Relaxed structures from a DFT study of P on O's site in ZrO2 (Pca21)

They can include metastable forms and reference structures, such as a clean host or a free molecule. Learned potentials proposed many of the starting structures, and made any amorphous part.

A periodic cell (O63PZr32, charge -1), relaxed in r2SCAN:
96
Lattice="10.5722 0 0 5.2861 -10.1442 0 5.2861 0 -10.1948" pbc="T T T"
Zr 13.36 -6.282 -10.193
O 19.837 -10.033 -9.051
O 9.267 -4.76 -8.956
O 6.761 -0.251 -8.993
O 14.689 -9.994 -8.95
O 11.963 -5.262 -8.913
O 17.213 -5.226 -8.939
O 14.612 -4.895 -8.918
O 12.002 -0.191 -8.938
O 16.548 -7.981 -8.359
O 13.919 -7.281 -8.366
O 11.278 -2.911 -8.372
O 5.971 -2.85 -8.364
O 13.926 -2.201 -8.389
O 8.455 -7.069 -8.31
O 8.641 -2.151 -8.323
P 10.944 -8.232 -7.942
Zr 18.391 -8.92 -7.688
Zr 15.702 -6.253 -7.658
Zr 13.082 -3.876 -7.658
Zr 7.7 -3.836 -7.669
Zr 10.466 -1.198 -7.659
Zr 5.148 -1.08 -7.687
Zr 13.213 -9.046 -7.639
Zr 10.324 -5.975 -7.587
O 9.136 -9.996 -6.387
O 14.537 -9.991 -6.357
O 6.494 -5.26 -6.379
O 14.438 -4.893 -6.374
O 6.634 -0.344 -6.362
O 11.84 -0.173 -6.407
O 11.807 -5.228 -6.336
O 9.111 -4.788 -6.334
O 7.273 -7.968 -5.808
O 15.194 -7.254 -5.817
O 7.242 -2.933 -5.771
O 12.519 -2.875 -5.83
O 4.596 -2.187 -5.837
O 9.909 -2.18 -5.79
O 12.668 -8.064 -5.634
O 9.897 -7.08 -5.566
Zr 10.783 -8.909 -5.225
Zr 16.056 -8.968 -5.124
Zr 13.394 -6.265 -5.086
Zr 8.079 -6.242 -5.076
Zr 5.445 -3.875 -5.109
Zr 10.749 -3.873 -5.057
Zr 8.109 -1.204 -5.106
Zr 13.396 -1.184 -5.127
O 9.358 -9.917 -3.869
O 14.637 -9.949 -3.85
O 11.995 -0.192 -3.863
O 6.694 -5.261 -3.808
O 12.01 -5.26 -3.806
O 14.643 -4.884 -3.824
O 9.345 -4.849 -3.788
O 6.692 -0.191 -3.844
O 5.985 -7.981 -3.261
O 5.99 -2.885 -3.261
O 11.298 -2.886 -3.26
O 3.355 -2.177 -3.273
O 8.63 -2.191 -3.256
O 11.266 -7.965 -3.249
O 8.58 -7.213 -3.185
O 13.928 -7.236 -3.234
Zr 7.786 -8.974 -2.586
Zr 13.034 -8.955 -2.608
Zr 5.122 -6.266 -2.55
Zr 10.396 -6.269 -2.562
Zr 5.129 -1.152 -2.607
Zr 10.402 -1.181 -2.593
Zr 7.761 -3.899 -2.548
Zr 13.066 -3.891 -2.545
O 14.43 -9.97 -1.347
O 9.168 -9.949 -1.299
O 6.503 -5.289 -1.268
O 11.775 -5.258 -1.279
O 3.87 -4.892 -1.283
O 9.133 -4.892 -1.254
O 1.258 -0.244 -1.343
O 6.514 -0.198 -1.299
O 9.871 -2.181 -0.753
O 7.21 -7.986 -0.72
O 12.517 -7.967 -0.72
O 4.564 -7.263 -0.71
O 9.866 -7.259 -0.702
O 1.951 -2.916 -0.701
O 7.227 -2.926 -0.714
O 4.603 -2.191 -0.745
Zr 5.426 -9.015 -0.13
Zr 10.756 -8.965 -0.021
Zr 13.346 -6.244 0
Zr 5.45 -3.889 -0.037
Zr 10.705 -3.884 -0.009
Zr 2.83 -1.203 -0.036
Zr 8.076 -1.19 -0.044

A periodic cell (O63PZr32, charge +1), relaxed in r2SCAN:
96
Lattice="10.5722 0 0 5.2861 -10.1442 0 5.2861 0 -10.1948" pbc="T T T"
O 6.759 -0.278 -9.006
O 14.736 -10.023 -8.924
O 11.934 -5.278 -8.907
O 17.202 -5.247 -8.947
O 14.581 -4.869 -8.919
O 9.275 -4.768 -8.949
O 12.151 -0.103 -8.941
O 9.626 -9.469 -8.732
O 13.825 -7.309 -8.373
O 5.963 -2.892 -8.356
O 11.33 -2.855 -8.448
O 13.958 -2.062 -8.398
O 16.506 -7.957 -8.341
O 8.465 -7.06 -8.271
O 8.644 -2.168 -8.319
P 10.767 -8.379 -8.009
Zr 13.177 -9.121 -7.66
Zr 7.701 -3.857 -7.669
Zr 13.063 -3.85 -7.668
Zr 18.283 -8.857 -7.588
Zr 15.651 -6.243 -7.647
Zr 10.288 -5.996 -7.59
Zr 5.189 -1.19 -7.613
Zr 10.468 -1.22 -7.62
O 9.137 -9.975 -6.368
O 6.479 -5.274 -6.389
O 11.788 -5.196 -6.372
O 14.405 -4.886 -6.379
O 9.119 -4.792 -6.351
O 11.789 -0.143 -6.389
O 14.484 -9.987 -6.331
O 6.625 -0.349 -6.335
O 12.556 -7.985 -5.853
O 12.497 -2.837 -5.886
O 15.16 -7.254 -5.811
O 7.233 -2.942 -5.78
O 4.591 -2.203 -5.849
O 9.898 -2.183 -5.795
O 7.219 -7.96 -5.739
O 9.875 -7.102 -5.625
Zr 10.77 -8.924 -5.199
Zr 16 -8.965 -5.07
Zr 13.365 -6.271 -5.113
Zr 8.082 -6.234 -5.08
Zr 5.438 -3.903 -5.106
Zr 10.749 -3.876 -5.061
Zr 8.102 -1.233 -5.072
Zr 13.384 -1.173 -5.121
O 9.369 -9.933 -3.858
O 11.997 -0.198 -3.871
O 14.634 -9.977 -3.788
O 6.676 -5.289 -3.819
O 12.003 -5.257 -3.828
O 9.338 -4.861 -3.807
O 14.628 -4.893 -3.829
O 6.708 -0.176 -3.832
O 11.297 -7.955 -3.292
O 13.928 -7.281 -3.297
O 6.004 -2.893 -3.285
O 11.305 -2.892 -3.268
O 3.36 -2.187 -3.297
O 5.969 -8.025 -3.18
O 8.601 -7.221 -3.212
O 8.64 -2.21 -3.232
Zr 7.83 -8.991 -2.617
Zr 13.042 -8.968 -2.564
Zr 5.105 -6.272 -2.568
Zr 10.408 -6.277 -2.57
Zr 7.761 -3.933 -2.577
Zr 13.076 -3.898 -2.558
Zr 5.138 -1.171 -2.605
Zr 10.414 -1.218 -2.569
O 1.306 -0.263 -1.373
O 9.186 -9.952 -1.287
O 6.512 -5.291 -1.279
O 11.794 -5.27 -1.296
O 3.869 -4.908 -1.285
O 9.152 -4.881 -1.267
O 6.513 -0.214 -1.284
O 14.441 -9.98 -1.22
O 4.604 -2.22 -0.772
O 7.266 -7.977 -0.746
O 12.509 -7.954 -0.731
O 4.559 -7.264 -0.729
O 9.881 -7.249 -0.699
O 1.951 -2.926 -0.703
O 7.225 -2.921 -0.749
O 9.884 -2.174 -0.707
Zr 5.54 -8.974 -0.282
Zr 5.439 -3.917 -0.053
Zr 8.048 -1.266 -0.06
Zr 10.765 -8.961 -0.013
Zr 8.088 -6.265 -0.006
Zr 13.336 -6.245 -0.005
Zr 10.724 -3.913 -0.03
Zr 2.861 -1.232 -0.04

A periodic cell (O63PZr32, charge +3), relaxed in r2SCAN:
96
Lattice="10.5722 0 0 5.2861 -10.1442 0 5.2861 0 -10.1948" pbc="T T T"
Zr 15.976 -3.928 -10.187
O 14.769 -10.06 -8.999
O 11.909 -5.263 -8.965
O 9.206 -4.665 -8.961
O 6.608 -0.287 -9.044
O 19.939 -9.887 -8.914
O 17.244 -5.276 -8.904
O 14.578 -5.018 -8.909
O 12.054 -0.168 -8.923
O 16.512 -7.94 -8.389
O 8.729 -7.21 -8.396
O 11.24 -2.928 -8.398
O 13.894 -2.198 -8.394
O 13.544 -7.376 -8.253
O 5.904 -2.928 -8.333
O 8.512 -1.968 -8.201
Zr 13.232 -9.602 -7.731
Zr 18.342 -8.92 -7.659
Zr 13.033 -3.898 -7.659
Zr 7.668 -3.786 -7.656
Zr 5.058 -1.191 -7.664
P 12.042 -7.55 -7.608
Zr 15.735 -6.237 -7.588
Zr 10.187 -5.906 -7.614
Zr 10.536 -1.244 -7.606
O 9.151 -9.939 -6.386
O 6.481 -5.235 -6.375
O 14.418 -4.862 -6.363
O 6.536 -0.268 -6.387
O 11.834 -0.149 -6.379
O 14.545 -10.022 -6.286
O 11.772 -5.178 -6.334
O 9.081 -4.79 -6.319
O 12.48 -7.894 -6.066
O 7.199 -7.911 -5.851
O 9.865 -7.251 -5.87
O 12.491 -2.828 -5.883
O 15.121 -7.254 -5.813
O 7.207 -2.898 -5.767
O 4.567 -2.169 -5.818
O 9.897 -2.199 -5.782
Zr 10.671 -8.986 -5.11
Zr 16.036 -8.95 -5.082
Zr 8.084 -6.262 -5.065
Zr 5.439 -3.857 -5.088
Zr 13.37 -1.18 -5.108
Zr 13.418 -6.166 -5.048
Zr 10.753 -3.856 -5.031
Zr 8.119 -1.246 -5.043
O 6.704 -0.172 -3.854
O 14.638 -9.958 -3.799
O 9.354 -9.944 -3.837
O 6.703 -5.272 -3.828
O 12.027 -5.242 -3.784
O 9.377 -4.91 -3.801
O 14.639 -4.882 -3.816
O 12.003 -0.176 -3.841
O 11.316 -7.926 -3.382
O 8.644 -7.27 -3.263
O 13.94 -7.281 -3.326
O 6.001 -2.892 -3.259
O 11.317 -2.88 -3.251
O 3.353 -2.183 -3.266
O 8.657 -2.212 -3.261
O 6.007 -7.973 -3.243
Zr 7.78 -8.973 -2.553
Zr 13.053 -8.967 -2.587
Zr 5.122 -6.284 -2.556
Zr 7.77 -3.912 -2.573
Zr 5.135 -1.183 -2.578
Zr 10.418 -1.199 -2.573
Zr 10.432 -6.27 -2.548
Zr 13.072 -3.88 -2.52
O 9.167 -9.962 -1.3
O 14.449 -9.965 -1.291
O 6.534 -5.294 -1.307
O 11.778 -5.267 -1.259
O 3.88 -4.926 -1.284
O 9.152 -4.875 -1.275
O 1.249 -0.228 -1.335
O 6.53 -0.202 -1.299
O 12.494 -7.932 -0.78
O 4.562 -2.212 -0.753
O 4.58 -7.281 -0.704
O 9.811 -7.281 -0.71
O 1.936 -2.939 -0.666
O 7.216 -2.9 -0.735
O 9.88 -2.185 -0.711
O 7.174 -7.999 -0.638
Zr 5.396 -9.064 -0.134
Zr 8.052 -6.237 -0.09
Zr 5.456 -3.899 -0.072
Zr 2.824 -1.241 -0.097
Zr 10.776 -8.966 -0.047
Zr 13.351 -6.239 -0.018
Zr 8.088 -1.205 -0.027

A periodic cell (O63PZr32, atomic moments summing to 0.6 μB), relaxed in r2SCAN:
96
Lattice="10.5722 0 0 5.2861 -10.1442 0 5.2861 0 -10.1948" pbc="T T T"
Zr 13.359 -6.286 -10.189
O 19.904 -9.937 -8.993
O 9.249 -4.746 -8.957
O 6.745 -0.257 -8.995
O 14.694 -10.004 -8.943
O 11.955 -5.26 -8.905
O 17.22 -5.259 -8.929
O 14.605 -4.902 -8.912
O 12.011 -0.194 -8.938
O 16.537 -7.976 -8.362
O 13.86 -7.31 -8.353
O 5.954 -2.877 -8.364
O 11.27 -2.923 -8.363
O 13.921 -2.17 -8.381
O 8.54 -7.129 -8.3
O 8.626 -2.143 -8.309
P 10.961 -8.14 -8.015
Zr 18.332 -8.931 -7.674
Zr 7.682 -3.837 -7.667
Zr 5.146 -1.124 -7.683
Zr 13.205 -9.119 -7.642
Zr 15.68 -6.262 -7.647
Zr 10.302 -5.89 -7.574
Zr 13.079 -3.87 -7.649
Zr 10.465 -1.216 -7.648
O 14.528 -9.993 -6.355
O 9.169 -9.948 -6.406
O 6.479 -5.26 -6.377
O 14.426 -4.891 -6.368
O 6.621 -0.324 -6.376
O 11.834 -0.171 -6.403
O 11.799 -5.203 -6.331
O 9.089 -4.765 -6.318
O 7.253 -7.965 -5.803
O 15.185 -7.253 -5.808
O 7.223 -2.919 -5.779
O 12.519 -2.855 -5.828
O 4.593 -2.182 -5.848
O 9.908 -2.172 -5.777
O 12.641 -8.044 -5.709
O 9.885 -7.087 -5.604
Zr 10.785 -8.894 -5.217
Zr 16.047 -8.964 -5.106
Zr 13.385 -6.268 -5.088
Zr 8.074 -6.246 -5.075
Zr 5.44 -3.879 -5.1
Zr 8.101 -1.212 -5.095
Zr 13.41 -1.166 -5.132
Zr 10.752 -3.857 -5.034
O 9.366 -9.917 -3.872
O 11.999 -0.197 -3.868
O 14.634 -9.955 -3.843
O 6.694 -5.262 -3.807
O 12.014 -5.257 -3.803
O 9.347 -4.856 -3.784
O 14.641 -4.886 -3.82
O 6.696 -0.184 -3.848
O 11.277 -7.959 -3.268
O 13.93 -7.25 -3.257
O 5.996 -2.885 -3.26
O 3.36 -2.177 -3.283
O 8.638 -2.199 -3.258
O 5.988 -7.993 -3.247
O 8.59 -7.219 -3.197
O 11.304 -2.892 -3.242
Zr 7.8 -8.981 -2.595
Zr 13.038 -8.959 -2.6
Zr 5.123 -6.27 -2.556
Zr 10.402 -6.268 -2.562
Zr 5.135 -1.155 -2.604
Zr 10.404 -1.191 -2.593
Zr 7.766 -3.905 -2.547
Zr 13.079 -3.893 -2.542
O 1.276 -0.26 -1.356
O 9.175 -9.952 -1.297
O 14.437 -9.98 -1.335
O 6.511 -5.284 -1.266
O 11.79 -5.273 -1.276
O 3.877 -4.903 -1.279
O 9.141 -4.891 -1.25
O 6.52 -0.2 -1.298
O 7.215 -7.99 -0.726
O 12.513 -7.97 -0.719
O 4.555 -7.276 -0.739
O 9.862 -7.26 -0.701
O 1.957 -2.93 -0.688
O 7.232 -2.904 -0.709
O 4.6 -2.196 -0.747
O 9.882 -2.181 -0.732
Zr 5.449 -9.023 -0.195
Zr 10.752 -8.968 -0.029
Zr 13.356 -6.255 -0.002
Zr 5.457 -3.888 -0.043
Zr 10.712 -3.907 -0.018
Zr 2.834 -1.216 -0.04
Zr 8.097 -1.188 -0.032

A periodic cell (O63PZr32, charge +2, atomic moments summing to 0.7 μB), relaxed in r2SCAN:
96
Lattice="10.5722 0 0 5.2861 -10.1442 0 5.2861 0 -10.1948" pbc="T T T"
O 6.704 -0.086 -8.962
O 14.67 -9.975 -8.906
O 19.933 -9.837 -8.912
O 11.995 -5.278 -8.883
O 17.282 -5.311 -8.911
O 9.285 -4.88 -8.93
O 14.637 -4.892 -8.908
O 11.975 -0.25 -8.921
O 16.611 -7.943 -8.374
O 13.844 -7.305 -8.374
O 5.972 -2.879 -8.377
O 13.92 -2.131 -8.387
O 11.248 -2.965 -8.332
O 8.606 -2.162 -8.333
P 10.387 -8.291 -8.153
O 8.905 -7.433 -8.222
Zr 7.707 -3.869 -7.664
Zr 13.153 -9.057 -7.599
Zr 18.176 -9.07 -7.577
Zr 15.673 -6.254 -7.639
Zr 13.104 -3.844 -7.637
Zr 5.14 -1.182 -7.63
Zr 10.405 -1.248 -7.643
Zr 10.438 -5.89 -7.515
O 14.449 -9.981 -6.361
O 6.497 -5.274 -6.378
O 14.436 -4.897 -6.366
O 6.562 -0.268 -6.362
O 11.746 -0.188 -6.365
O 9.096 -10.003 -6.345
O 11.845 -5.163 -6.292
O 9.138 -4.783 -6.345
O 12.52 -7.955 -5.869
O 4.585 -2.211 -5.854
O 7.216 -7.963 -5.795
O 15.143 -7.277 -5.832
O 7.216 -2.916 -5.812
O 12.511 -2.84 -5.834
O 9.879 -2.162 -5.77
O 9.905 -7.1 -5.675
Zr 10.733 -8.922 -5.189
Zr 16.001 -8.957 -5.059
Zr 8.093 -6.254 -5.082
Zr 13.382 -6.26 -5.08
Zr 5.449 -3.895 -5.095
Zr 8.069 -1.22 -5.083
Zr 13.385 -1.2 -5.069
Zr 10.746 -3.825 -5.014
O 14.616 -9.964 -3.83
O 9.372 -9.934 -3.834
O 6.703 -5.276 -3.81
O 12.01 -5.25 -3.791
O 9.347 -4.866 -3.8
O 14.642 -4.888 -3.818
O 6.694 -0.178 -3.839
O 11.99 -0.19 -3.848
O 11.292 -7.946 -3.303
O 13.938 -7.271 -3.29
O 6.011 -2.886 -3.273
O 3.375 -2.185 -3.264
O 8.643 -2.21 -3.259
O 5.979 -8.007 -3.21
O 8.617 -7.24 -3.242
O 11.316 -2.888 -3.236
Zr 7.827 -8.987 -2.595
Zr 13.025 -8.96 -2.587
Zr 5.131 -6.256 -2.563
Zr 10.409 -6.269 -2.57
Zr 7.769 -3.914 -2.552
Zr 5.147 -1.171 -2.573
Zr 10.397 -1.206 -2.594
Zr 13.086 -3.888 -2.538
O 1.303 -0.295 -1.353
O 9.176 -9.954 -1.271
O 14.44 -9.992 -1.32
O 6.512 -5.27 -1.256
O 11.816 -5.286 -1.272
O 3.88 -4.892 -1.277
O 9.161 -4.882 -1.261
O 6.522 -0.192 -1.281
O 7.216 -7.967 -0.75
O 4.538 -7.259 -0.762
O 12.519 -7.966 -0.712
O 9.869 -7.267 -0.715
O 1.963 -2.932 -0.673
O 7.218 -2.894 -0.709
O 4.587 -2.192 -0.714
O 9.878 -2.182 -0.717
Zr 5.473 -9.007 -0.306
Zr 13.353 -6.23 -0.07
Zr 10.739 -8.976 -0.02
Zr 8.1 -6.269 -0.013
Zr 5.447 -3.89 -0.019
Zr 10.73 -3.9 -0.023
Zr 2.823 -1.196 -0.013
Zr 8.082 -1.216 -0.042

A periodic cell (O63PZr32, charge +5), relaxed in r2SCAN:
96
Lattice="10.5722 0 0 5.2861 -10.1442 0 5.2861 0 -10.1948" pbc="T T T"
Zr 16.044 -8.974 -10.186
Zr 8.078 -1.115 -10.144
O 11.924 -5.655 -8.962
O 14.6 -4.915 -8.98
O 19.872 -9.965 -8.9
P 12.112 -7.241 -8.898
O 17.282 -5.238 -8.905
O 9.305 -4.843 -8.886
O 11.975 -0.216 -8.906
O 6.654 -0.014 -8.881
O 14.677 -9.956 -8.839
O 16.551 -7.922 -8.398
O 8.74 -7.355 -8.412
O 13.601 -7.326 -8.392
O 11.292 -3.043 -8.404
O 6.012 -2.844 -8.374
O 13.897 -2.196 -8.348
O 8.611 -2.127 -8.341
Zr 18.29 -8.991 -7.625
Zr 15.744 -6.225 -7.623
Zr 7.733 -3.838 -7.635
Zr 13.068 -3.84 -7.561
Zr 10.463 -1.288 -7.635
Zr 5.088 -1.185 -7.649
Zr 13.187 -9.253 -7.414
Zr 10.139 -6.151 -7.446
O 9.168 -9.948 -6.365
O 6.441 -5.282 -6.362
O 11.736 -5.255 -6.395
O 14.407 -4.953 -6.388
O 11.791 -0.208 -6.357
O 14.502 -10.126 -6.256
O 9.027 -4.919 -6.316
O 6.548 -0.287 -6.337
O 15.049 -7.409 -5.984
O 12.409 -7.973 -5.948
O 9.848 -2.301 -5.855
O 4.548 -2.215 -5.87
O 7.178 -7.969 -5.811
O 9.779 -7.286 -5.753
O 7.206 -2.945 -5.764
O 12.507 -2.883 -5.838
Zr 10.74 -8.999 -5.105
Zr 16.014 -8.985 -5.052
Zr 13.359 -6.31 -5.127
Zr 5.399 -3.89 -5.096
Zr 13.385 -1.186 -5.109
Zr 8.005 -6.309 -4.984
Zr 10.732 -3.903 -5.05
Zr 8.096 -1.303 -4.998
O 14.663 -9.99 -3.768
O 9.331 -9.929 -3.803
O 6.647 -5.25 -3.825
O 12.026 -5.272 -3.837
O 9.348 -4.93 -3.847
O 14.616 -4.907 -3.833
O 6.699 -0.192 -3.811
O 12.01 -0.213 -3.816
O 13.97 -7.322 -3.38
O 11.304 -7.945 -3.345
O 11.308 -2.9 -3.27
O 6.005 -2.846 -3.283
O 3.384 -2.187 -3.299
O 6.058 -7.95 -3.245
O 8.693 -2.207 -3.226
O 8.606 -7.204 -3.096
Zr 7.812 -9.021 -2.619
Zr 13.04 -8.964 -2.57
Zr 5.105 -6.266 -2.568
Zr 10.519 -6.238 -2.62
Zr 7.72 -3.869 -2.631
Zr 13.091 -3.885 -2.574
Zr 5.118 -1.172 -2.54
Zr 10.455 -1.206 -2.531
O 9.342 -4.649 -1.41
O 14.376 -9.994 -1.278
O 6.595 -5.267 -1.311
O 11.858 -5.246 -1.274
O 3.903 -4.896 -1.269
O 6.488 -0.201 -1.258
O 1.221 -0.035 -1.271
O 9.12 -9.891 -1.214
O 12.469 -7.939 -0.761
O 4.529 -7.309 -0.783
O 1.96 -2.8 -0.756
O 9.852 -7.204 -0.729
O 7.23 -2.949 -0.715
O 4.568 -2.167 -0.701
O 9.924 -2.08 -0.63
Zr 8.382 -5.941 -0.298
O 7.041 -7.728 -0.188
Zr 5.208 -9.082 -0.083
Zr 5.396 -3.866 -0.064
Zr 13.367 -6.253 -0.003
Zr 10.844 -3.798 -0.021
Zr 8.044 -1.239 0

A periodic cell (O63PZr32, charge +4, atomic moments summing to 0.7 μB), relaxed in r2SCAN:
96
Lattice="10.5722 0 0 5.2861 -10.1442 0 5.2861 0 -10.1948" pbc="T T T"
O 14.676 -9.987 -8.976
O 11.876 -5.317 -8.959
O 9.168 -4.7 -8.999
O 6.599 -0.17 -9.001
O 19.909 -9.886 -8.924
O 17.22 -5.267 -8.933
O 14.574 -4.984 -8.923
O 11.991 -0.201 -8.933
O 16.464 -7.967 -8.363
O 8.586 -7.249 -8.428
O 11.251 -2.962 -8.357
O 5.927 -2.895 -8.366
O 13.896 -2.192 -8.392
O 8.54 -2.02 -8.272
O 13.595 -7.216 -8.112
Zr 13.171 -9.406 -7.694
Zr 10.034 -6.068 -7.722
Zr 13.078 -3.902 -7.698
Zr 7.68 -3.794 -7.685
Zr 5.06 -1.179 -7.668
Zr 10.47 -1.24 -7.655
Zr 18.289 -8.983 -7.649
Zr 15.767 -6.214 -7.593
P 12.185 -7.138 -7.306
O 12.107 -5.613 -6.502
O 9.123 -9.969 -6.388
O 6.567 -5.256 -6.383
O 9.184 -4.812 -6.368
O 14.54 -4.825 -6.357
O 6.517 -0.212 -6.402
O 11.815 -0.22 -6.384
O 14.509 -10.009 -6.325
O 12.567 -7.929 -5.948
O 9.87 -7.27 -5.912
O 12.5 -3.013 -5.855
O 7.223 -7.959 -5.826
O 15.192 -7.244 -5.769
O 7.227 -2.885 -5.809
O 4.572 -2.164 -5.818
O 9.905 -2.186 -5.784
Zr 10.648 -9.008 -5.102
Zr 16.05 -8.979 -5.082
Zr 8.089 -6.269 -5.071
Zr 5.486 -3.854 -5.105
Zr 8.107 -1.223 -5.058
Zr 13.361 -1.239 -5.118
Zr 13.58 -6.158 -4.951
Zr 10.726 -3.835 -5.015
O 12.028 -5.233 -3.859
O 6.682 -0.181 -3.866
O 9.329 -9.975 -3.848
O 14.621 -9.949 -3.818
O 6.725 -5.273 -3.824
O 9.371 -4.921 -3.82
O 14.699 -4.867 -3.784
O 11.996 -0.2 -3.846
O 11.296 -7.939 -3.377
O 8.645 -7.287 -3.278
O 6.011 -2.88 -3.266
O 11.278 -2.882 -3.272
O 3.338 -2.195 -3.278
O 8.654 -2.207 -3.286
O 5.997 -7.996 -3.214
O 13.955 -7.26 -3.221
Zr 7.774 -8.986 -2.559
Zr 13.021 -8.976 -2.591
Zr 10.419 -6.28 -2.561
Zr 7.768 -3.893 -2.568
Zr 5.123 -1.195 -2.574
Zr 10.402 -1.181 -2.578
Zr 5.161 -6.288 -2.51
Zr 13.061 -3.877 -2.532
O 9.155 -9.963 -1.298
O 14.436 -9.951 -1.304
O 6.536 -5.269 -1.292
O 11.766 -5.255 -1.299
O 3.868 -4.912 -1.299
O 9.147 -4.873 -1.29
O 1.235 -0.222 -1.327
O 6.518 -0.201 -1.307
O 12.461 -7.939 -0.791
O 9.802 -7.271 -0.705
O 1.917 -2.918 -0.698
O 7.204 -2.896 -0.72
O 4.546 -2.197 -0.733
O 9.856 -2.172 -0.726
O 7.176 -7.988 -0.617
O 4.588 -7.237 -0.624
Zr 5.376 -9.051 -0.149
Zr 8.047 -6.223 -0.093
Zr 13.299 -6.228 -0.081
Zr 5.436 -3.89 -0.052
Zr 2.798 -1.216 -0.069
Zr 10.743 -8.966 -0.046
Zr 10.685 -3.903 -0.018
Zr 8.074 -1.194 -0.039

A periodic cell (O63PZr32, charge -1), relaxed in r2SCAN:
96
Lattice="10.5722 0 0 5.2861 -10.1442 0 5.2861 0 -10.1948" pbc="T T T"
Zr 15.999 -3.865 -10.18
Zr 8.094 -1.164 -10.193
Zr 13.373 -1.178 -10.179
O 11.964 -5.241 -9.008
O 9.269 -4.81 -9
O 14.631 -9.954 -8.929
O 19.924 -9.927 -8.924
O 17.243 -5.268 -8.909
O 14.613 -4.884 -8.919
O 6.711 -0.189 -8.922
O 11.993 -0.166 -8.925
O 11.305 -2.846 -8.45
O 11.287 -8 -8.388
O 16.514 -7.974 -8.362
O 8.476 -7.267 -8.426
O 13.909 -7.264 -8.395
O 5.964 -2.892 -8.352
O 8.627 -2.17 -8.368
O 13.917 -2.151 -8.372
Zr 10.253 -6.322 -7.919
Zr 15.695 -6.243 -7.656
Zr 7.757 -3.889 -7.66
Zr 5.105 -1.182 -7.656
Zr 10.407 -1.188 -7.682
Zr 18.32 -8.977 -7.627
Zr 13.059 -8.939 -7.616
Zr 13.045 -3.918 -7.644
O 9.127 -10.006 -6.389
O 14.451 -9.961 -6.391
O 6.501 -5.287 -6.368
O 9.047 -4.912 -6.417
O 6.493 -0.209 -6.384
O 11.781 -0.201 -6.383
O 14.523 -4.849 -6.344
P 11.718 -5.513 -6.243
O 9.732 -7.42 -5.967
O 9.833 -2.153 -5.88
O 7.181 -7.982 -5.816
O 15.179 -7.298 -5.844
O 7.224 -2.881 -5.819
O 12.486 -2.825 -5.822
O 4.594 -2.189 -5.814
O 12.61 -8.12 -5.674
Zr 16.031 -9.002 -5.116
Zr 10.739 -8.939 -5.131
Zr 8.114 -6.276 -5.15
Zr 5.475 -3.896 -5.112
Zr 8.076 -1.161 -5.133
Zr 13.396 -1.195 -5.111
Zr 13.566 -6.316 -4.96
Zr 10.675 -3.74 -4.972
O 14.618 -9.953 -3.828
O 9.364 -9.945 -3.826
O 6.756 -5.275 -3.827
O 9.371 -4.912 -3.82
O 14.74 -4.917 -3.78
O 6.697 -0.237 -3.81
O 11.994 -0.193 -3.829
O 12.096 -5.221 -3.634
O 6.002 -7.973 -3.272
O 11.29 -7.946 -3.292
O 8.676 -7.272 -3.298
O 6.017 -2.888 -3.26
O 3.382 -2.191 -3.292
O 8.702 -2.228 -3.347
O 11.315 -2.831 -3.177
O 13.979 -7.284 -3.108
Zr 7.792 -8.95 -2.581
Zr 13.018 -8.988 -2.562
Zr 10.452 -6.237 -2.556
Zr 7.783 -3.889 -2.583
Zr 5.132 -1.18 -2.571
Zr 5.194 -6.274 -2.497
Zr 13.092 -3.857 -2.496
Zr 10.4 -1.141 -2.538
O 9.152 -9.939 -1.278
O 14.434 -9.932 -1.273
O 6.536 -5.231 -1.295
O 3.881 -4.895 -1.287
O 9.157 -4.863 -1.277
O 1.238 -0.188 -1.279
O 6.499 -0.179 -1.269
O 11.77 -5.236 -1.209
O 7.215 -7.929 -0.769
O 12.483 -7.948 -0.755
O 7.234 -2.851 -0.769
O 9.871 -7.246 -0.734
O 1.943 -2.886 -0.661
O 4.565 -2.176 -0.748
O 9.867 -2.155 -0.718
O 4.62 -7.199 -0.575
Zr 13.31 -6.233 -0.061
Zr 5.467 -8.977 -0.007
Zr 10.722 -8.944 0.001
Zr 8.099 -6.246 -0.02
Zr 5.463 -3.858 -0.036
